Relaxed structures: BeO

Films of BeO with (0001) faces were cut to different thicknesses. Each has the bulk's composition, and bare surfaces. The in-plane lattice was held at the bulk's, and all atoms relaxed.

BeO (P63/m), relaxed in HSE06 (VASP):
{"group": "P6_3/m", "cell": {"a": 6.385, "c": 2.744}, "sites": [["Be", "6h", 0.0671, 0.4056, 0.25], ["O", "6h", 0.0906, 0.6863, 0.25]]}

The (0001) surface of BeO (P63/m), 4.1 Å film, relaxed in HSE06 (VASP):
18
Lattice="6.3897 0 0 -3.1948 5.5336 0 0 0 15.7532" pbc="T T F"
O 2.346 0.52 6.514
O 4.766 1.772 6.514
O 2.472 3.241 6.514
Be 3.887 0.551 6.661
Be 1.729 1.892 6.661
Be 3.969 3.091 6.661
Be -0.832 2.19 7.877
O 0.731 2.208 7.877
Be 1.714 3.718 7.877
O -1.648 3.797 7.877
O 0.917 5.063 7.877
Be -0.882 5.159 7.877
Be 3.887 0.551 9.092
Be 1.729 1.892 9.092
Be 3.969 3.091 9.092
O 2.346 0.52 9.239
O 4.766 1.772 9.239
O 2.472 3.241 9.239

The (0001) surface of BeO (P63/m), 4.1 Å film, relaxed in PBEsol (Quantum ESPRESSO):
18
Lattice="6.4038 0 0 -3.2019 5.5459 0 0 0 15.7532" pbc="T T F"
O 2.348 0.514 6.502
O 4.785 1.776 6.502
O 2.473 3.256 6.502
Be 3.895 0.553 6.656
Be 1.734 1.896 6.656
Be 3.977 3.097 6.656
Be -0.837 2.199 7.877
O 0.735 2.216 7.877
Be 1.716 3.722 7.877
O -1.65 3.802 7.877
O 0.916 5.074 7.877
Be -0.879 5.171 7.877
Be 3.895 0.553 9.097
Be 1.734 1.896 9.097
Be 3.977 3.097 9.097
O 2.348 0.514 9.251
O 4.785 1.776 9.251
O 2.473 3.256 9.251

The (0001) surface of BeO (P63/m), 4.1 Å film, relaxed in r2SCAN (VASP):
18
Lattice="6.3966 0 0 -3.1983 5.5396 0 0 0 15.7532" pbc="T T F"
O 2.35 0.521 6.512
O 4.771 1.774 6.512
O 2.475 3.244 6.512
Be 3.892 0.552 6.657
Be 1.73 1.893 6.657
Be 3.973 3.095 6.657
Be -0.826 2.178 7.877
O 0.73 2.2 7.877
Be 1.726 3.735 7.877
O -1.659 3.807 7.877
O 0.928 5.072 7.877
Be -0.899 5.166 7.877
Be 3.892 0.552 9.096
Be 1.73 1.893 9.096
Be 3.973 3.095 9.096
O 2.35 0.521 9.242
O 4.771 1.774 9.242
O 2.475 3.244 9.242

The (0001) surface of BeO (P63/m), 5.5 Å film, relaxed in HSE06 (VASP):
24
Lattice="6.3897 0 0 -3.1948 5.5336 0 0 0 17.1298" pbc="T T F"
O 2.354 0.524 6.521
O 4.759 1.776 6.521
O 2.472 3.233 6.521
Be 3.892 0.559 6.689
Be 1.733 1.883 6.689
Be 3.959 3.091 6.689
Be -0.845 2.225 7.835
Be 1.691 3.69 7.835
Be -0.846 5.153 7.835
O 0.725 2.221 7.869
O -1.634 3.796 7.869
O 0.909 5.051 7.869
Be 4.041 0.381 9.295
O 2.286 0.483 9.26
O 4.829 1.738 9.26
Be 1.504 1.844 9.295
O 2.47 3.313 9.26
Be 4.04 3.309 9.295
Be -0.764 2.442 10.44
Be 1.462 3.651 10.44
Be -0.698 4.974 10.44
O 0.723 2.3 10.609
O -1.564 3.757 10.609
O 0.841 5.01 10.609

The (0001) surface of BeO (P63/m), 5.5 Å film, relaxed in PBEsol (Quantum ESPRESSO):
24
Lattice="6.4038 0 0 -3.2019 5.5459 0 0 0 17.1298" pbc="T T F"
O 2.357 0.517 6.505
O 4.778 1.783 6.505
O 2.471 3.247 6.505
Be 3.902 0.561 6.68
Be 1.737 1.886 6.68
Be 3.967 3.098 6.68
Be -0.849 2.233 7.833
Be 1.693 3.695 7.833
Be -0.844 5.164 7.833
O 0.728 2.225 7.869
O -1.639 3.803 7.869
O 0.911 5.064 7.869
Be 4.046 0.381 9.297
O 2.291 0.482 9.261
O 4.841 1.743 9.261
Be 1.509 1.851 9.297
O 2.474 3.321 9.261
Be 4.051 3.313 9.297
Be -0.765 2.447 10.45
Be 1.465 3.66 10.45
Be -0.7 4.984 10.45
O 0.731 2.299 10.625
O -1.576 3.763 10.625
O 0.845 5.029 10.625

The (0001) surface of BeO (P63/m), 5.5 Å film, relaxed in r2SCAN (VASP):
24
Lattice="6.3966 0 0 -3.1983 5.5396 0 0 0 17.1298" pbc="T T F"
O 2.356 0.525 6.516
O 4.764 1.778 6.516
O 2.475 3.237 6.516
Be 3.897 0.56 6.685
Be 1.735 1.884 6.685
Be 3.963 3.095 6.685
Be -0.84 2.215 7.83
Be 1.7 3.705 7.83
Be -0.86 5.16 7.83
O 0.725 2.216 7.868
O -1.642 3.804 7.868
O 0.917 5.059 7.868
Be 4.059 0.38 9.299
O 2.281 0.48 9.262
O 4.84 1.736 9.262
Be 1.498 1.835 9.299
O 2.474 3.324 9.262
Be 4.038 3.325 9.299
Be -0.764 2.445 10.445
Be 1.464 3.655 10.445
Be -0.699 4.979 10.445
O 0.724 2.303 10.614
O -1.566 3.762 10.614
O 0.842 5.015 10.614

The (0001) surface of BeO (P63/m), 6.9 Å film, relaxed in HSE06 (VASP):
30
Lattice="6.3897 0 0 -3.1948 5.5336 0 0 0 18.5063" pbc="T T F"
O 2.35 0.525 6.523
O 4.76 1.772 6.523
O 2.475 3.236 6.523
Be 3.888 0.557 6.686
Be 1.733 1.888 6.686
Be 3.963 3.089 6.686
Be -0.844 2.217 7.847
Be 1.697 3.695 7.847
Be -0.853 5.156 7.847
O 0.723 2.227 7.868
O -1.628 3.794 7.868
O 0.905 5.046 7.868
Be 4.003 0.369 9.253
O 2.287 0.492 9.253
O 4.82 1.735 9.253
Be 1.513 1.883 9.253
O 2.477 3.306 9.253
Be 4.069 3.282 9.253
O 0.723 2.227 10.638
O -1.628 3.794 10.638
O 0.905 5.046 10.638
Be -0.844 2.217 10.659
Be 1.697 3.695 10.659
Be -0.853 5.156 10.659
Be 3.888 0.557 11.82
Be 1.733 1.888 11.82
Be 3.963 3.089 11.82
O 2.35 0.525 11.983
O 4.76 1.772 11.983
O 2.475 3.236 11.983

The (0001) surface of BeO (P63/m), 6.9 Å film, relaxed in PBEsol (Quantum ESPRESSO):
30
Lattice="6.4038 0 0 -3.2019 5.5459 0 0 0 18.5063" pbc="T T F"
O 2.352 0.518 6.505
O 4.779 1.777 6.505
O 2.475 3.25 6.505
Be 3.897 0.559 6.675
Be 1.737 1.892 6.675
Be 3.971 3.095 6.675
Be -0.847 2.225 7.842
Be 1.699 3.7 7.842
Be -0.852 5.167 7.842
O 0.726 2.233 7.864
O -1.631 3.801 7.864
O 0.905 5.058 7.864
Be 4.008 0.371 9.253
O 2.291 0.492 9.253
O 4.832 1.738 9.253
Be 1.519 1.889 9.253
O 2.483 3.315 9.253
Be 4.078 3.286 9.253
O 0.726 2.233 10.643
O -1.631 3.801 10.643
O 0.905 5.058 10.643
Be -0.847 2.225 10.665
Be 1.699 3.7 10.665
Be -0.852 5.167 10.665
Be 3.897 0.559 11.832
Be 1.737 1.892 11.832
Be 3.971 3.095 11.832
O 2.352 0.518 12.001
O 4.779 1.777 12.001
O 2.475 3.25 12.001

The (0001) surface of BeO (P63/m), 6.9 Å film, relaxed in r2SCAN (VASP):
30
Lattice="6.3966 0 0 -3.1983 5.5396 0 0 0 18.5063" pbc="T T F"
O 2.352 0.526 6.518
O 4.765 1.774 6.518
O 2.478 3.24 6.518
Be 3.893 0.558 6.68
Be 1.735 1.889 6.68
Be 3.967 3.092 6.68
Be -0.839 2.207 7.843
Be 1.707 3.71 7.843
Be -0.868 5.163 7.843
O 0.722 2.222 7.865
O -1.635 3.803 7.865
O 0.913 5.054 7.865
Be 4.016 0.368 9.253
O 2.286 0.491 9.253
O 4.828 1.734 9.253
Be 1.509 1.878 9.253
O 2.481 3.314 9.253
Be 4.07 3.294 9.253
O 0.722 2.222 10.642
O -1.635 3.803 10.642
O 0.913 5.054 10.642
Be -0.839 2.207 10.664
Be 1.707 3.71 10.664
Be -0.868 5.163 10.664
Be 3.893 0.558 11.826
Be 1.735 1.889 11.826
Be 3.967 3.092 11.826
O 2.352 0.526 11.988
O 4.765 1.774 11.988
O 2.478 3.24 11.988

The (0001) surface of BeO (P63/m), 8.3 Å film, relaxed in HSE06 (VASP):
36
Lattice="6.3897 0 0 -3.1948 5.5336 0 0 0 19.8829" pbc="T T F"
O 2.352 0.524 6.525
O 4.76 1.775 6.525
O 2.473 3.235 6.525
Be 3.89 0.558 6.69
Be 1.733 1.885 6.69
Be 3.961 3.09 6.69
Be -0.845 2.221 7.847
Be 1.694 3.691 7.847
Be -0.849 5.155 7.847
O 0.722 2.225 7.872
O -1.629 3.796 7.872
O 0.907 5.046 7.872
Be 4.01 0.371 9.264
O 2.292 0.497 9.253
O 4.813 1.737 9.253
Be 1.511 1.875 9.264
O 2.479 3.3 9.253
Be 4.063 3.288 9.264
Be -0.869 2.246 10.619
O 0.716 2.234 10.63
Be 1.684 3.658 10.619
O -1.618 3.797 10.63
O 0.903 5.037 10.63
Be -0.815 5.163 10.619
Be 4.044 0.379 12.036
O 2.288 0.487 12.011
O 4.824 1.738 12.011
Be 1.501 1.842 12.036
O 2.473 3.309 12.011
Be 4.04 3.312 12.036
Be -0.766 2.443 13.193
Be 1.462 3.648 13.193
Be -0.696 4.976 13.193
O 0.722 2.299 13.358
O -1.565 3.759 13.358
O 0.843 5.009 13.358

The (0001) surface of BeO (P63/m), 8.3 Å film, relaxed in PBEsol (Quantum ESPRESSO):
36
Lattice="6.4038 0 0 -3.2019 5.5459 0 0 0 19.8829" pbc="T T F"
O 2.354 0.517 6.504
O 4.779 1.78 6.504
O 2.473 3.249 6.504
Be 3.899 0.56 6.675
Be 1.737 1.889 6.675
Be 3.969 3.097 6.675
Be -0.849 2.229 7.839
Be 1.696 3.696 7.839
Be -0.847 5.167 7.839
O 0.725 2.23 7.864
O -1.633 3.803 7.864
O 0.908 5.059 7.864
O 2.297 0.497 9.25
O 4.825 1.741 9.25
O 2.484 3.308 9.25
Be 4.016 0.372 9.261
Be 1.516 1.881 9.261
Be 4.073 3.292 9.261
O 0.718 2.238 10.633
Be -0.871 2.254 10.622
Be 1.686 3.665 10.622
O -1.623 3.805 10.633
O 0.905 5.049 10.633
Be -0.815 5.173 10.622
Be 4.049 0.379 12.044
O 2.294 0.487 12.019
O 4.835 1.743 12.019
Be 1.506 1.85 12.044
O 2.477 3.316 12.019
Be 4.051 3.317 12.044
Be -0.768 2.449 13.208
Be 1.465 3.657 13.208
Be -0.697 4.986 13.208
O 0.729 2.297 13.379
O -1.577 3.766 13.379
O 0.848 5.028 13.379

The (0001) surface of BeO (P63/m), 8.3 Å film, relaxed in r2SCAN (VASP):
36
Lattice="6.3966 0 0 -3.1983 5.5396 0 0 0 19.8829" pbc="T T F"
O 2.354 0.526 6.519
O 4.765 1.776 6.519
O 2.477 3.238 6.519
Be 3.895 0.559 6.682
Be 1.735 1.887 6.682
Be 3.965 3.094 6.682
Be -0.84 2.212 7.841
Be 1.703 3.706 7.841
Be -0.863 5.161 7.841
O 0.722 2.22 7.867
O -1.636 3.805 7.867
O 0.915 5.054 7.867
Be 4.024 0.369 9.264
O 2.29 0.496 9.251
O 4.822 1.735 9.251
Be 1.506 1.87 9.264
O 2.483 3.308 9.251
Be 4.065 3.3 9.264
Be -0.866 2.239 10.619
O 0.715 2.232 10.632
Be 1.692 3.67 10.619
O -1.623 3.804 10.632
O 0.908 5.043 10.632
Be -0.826 5.17 10.619
Be 4.061 0.378 12.042
O 2.284 0.485 12.016
O 4.834 1.735 12.016
Be 1.495 1.833 12.042
O 2.477 3.319 12.016
Be 4.039 3.328 12.042
Be -0.767 2.446 13.201
Be 1.464 3.652 13.201
Be -0.697 4.981 13.201
O 0.722 2.301 13.364
O -1.566 3.764 13.364
O 0.844 5.014 13.364
